Relaxed structures: Cu2NF

Biaxial strain was applied to Cu2NF in the (001) plane. Positive strain is tensile. The atoms and the rest of the lattice relaxed, so that the only stress is the imposed one.

Cu2NF (P-4m2), -1.5% biaxial strain in the (001) plane, relaxed in PBE (VASP):
{"group": "P-4m2", "cell": {"a": 2.896, "c": 5.664}, "sites": [["Cu", "2g", 0, 0.5, 0.7117], ["F", "1b", 0.5, 0.5, 0], ["N", "1c", 0.5, 0.5, 0.5]]}

Cu2NF (P-4m2), +1.5% biaxial strain in the (001) plane, relaxed in PBE (VASP):
{"group": "P-4m2", "cell": {"a": 2.985, "c": 5.544}, "sites": [["Cu", "2g", 0, 0.5, 0.7096], ["F", "1b", 0.5, 0.5, 0], ["N", "1c", 0.5, 0.5, 0.5]]}

Cu2NF (P-4m2), +3% biaxial strain in the (001) plane, relaxed in PBE (VASP):
{"group": "P-4m2", "cell": {"a": 3.029, "c": 5.488}, "sites": [["Cu", "2g", 0, 0.5, 0.7085], ["F", "1b", 0.5, 0.5, 0], ["N", "1c", 0.5, 0.5, 0.5]]}

Cu2NF (P-4m2), +3% biaxial strain in the (001) plane, other dimensions held, relaxed in PBE (VASP):
{"group": "P-4m2", "cell": {"a": 3.029, "c": 5.603}, "sites": [["Cu", "2g", 0, 0.5, 0.7067], ["F", "1b", 0.5, 0.5, 0], ["N", "1c", 0.5, 0.5, 0.5]]}
